Relaxed structures: Bi3Se4

In a sheet of Bi3Se4, one Se atom in 16 (3-fold site) was replaced by S or Cl. All runs used one cell of 28 atoms, in which the atoms and the in-plane lattice relaxed.

A sheet of Bi3Se4, relaxed in LDA (GPAW):
28
Lattice="8.4702 0 0 -4.2351 7.3355 0 0 0 22.8809" pbc="T T F"
Se 0 0 6.488
Se 4.235 0 6.488
Se -2.118 3.668 6.488
Se 2.118 3.668 6.488
Bi 0 2.445 7.88
Bi 4.235 2.445 7.88
Bi -2.118 6.113 7.88
Bi 2.118 6.113 7.88
Se 2.118 1.223 9.813
Se 6.353 1.223 9.813
Se 0 4.89 9.813
Se 4.235 4.89 9.813
Bi 0 0 11.44
Bi 4.235 0 11.44
Bi -2.118 3.668 11.44
Bi 2.118 3.668 11.44
Se 0 2.445 13.068
Se 4.235 2.445 13.068
Se -2.118 6.113 13.068
Se 2.118 6.113 13.068
Bi 2.118 1.223 15.001
Bi 6.353 1.223 15.001
Bi 0 4.89 15.001
Bi 4.235 4.89 15.001
Se 0 0 16.393
Se 4.235 0 16.393
Se -2.118 3.668 16.393
Se 2.118 3.668 16.393

S substituting for Se (3-fold site) in a sheet of Bi3Se4, 1 in 16, relaxed in LDA (GPAW):
28
Lattice="8.4545 0 0 -4.2272 7.3218 0 0 0 22.8809" pbc="T T F"
Se 4.227 0.002 6.47
Se 2.116 3.66 6.47
Se 6.339 3.66 6.47
S 0 0 6.651
Bi 0 2.415 7.857
Bi 4.227 2.441 7.861
Bi -2.136 6.114 7.857
Bi 2.136 6.114 7.857
Se 2.114 1.221 9.809
Se 6.34 1.221 9.809
Se 0 4.881 9.791
Se 4.227 4.881 9.809
Bi 0 0 11.44
Bi -2.11 3.663 11.428
Bi 2.11 3.663 11.428
Bi 0 7.318 11.428
Se 0 2.442 13.068
Se 4.227 2.441 13.066
Se -2.113 6.101 13.068
Se 2.113 6.101 13.068
Bi 2.115 1.221 15.003
Bi 6.339 1.221 15.003
Bi 0 4.881 15.01
Bi 4.227 4.88 15.003
Se 0 0 16.4
Se 4.227 0.001 16.403
Se -2.114 3.661 16.403
Se 2.114 3.661 16.403

Cl substituting for Se (3-fold site) in a sheet of Bi3Se4, 1 in 16, relaxed in LDA (GPAW):
28
Lattice="8.5523 0 0 -4.2762 7.4065 0 0 0 22.8809" pbc="T T F"
Se -2.1 3.725 6.584
Se 2.1 3.725 6.584
Se 0 7.362 6.584
Cl 0 0 6.683
Bi 4.276 2.469 7.912
Bi 0 2.559 8.012
Bi -2.06 6.127 8.012
Bi 2.06 6.127 8.012
Se 0 4.938 9.72
Se 2.163 1.249 9.828
Se 6.389 1.249 9.828
Se 4.276 4.909 9.828
Bi 0 0 11.39
Bi 4.276 0.024 11.461
Bi 2.159 3.691 11.461
Bi 6.393 3.691 11.461
Se 0 2.454 13.018
Se 4.276 2.469 13.027
Se -2.151 6.18 13.018
Se 2.151 6.18 13.018
Bi 2.13 1.23 14.94
Bi 6.422 1.23 14.94
Bi 0 4.938 14.897
Bi 4.276 4.947 14.94
Se 0 0 16.308
Se -2.123 3.712 16.288
Se 2.123 3.712 16.288
Se 0 7.389 16.288
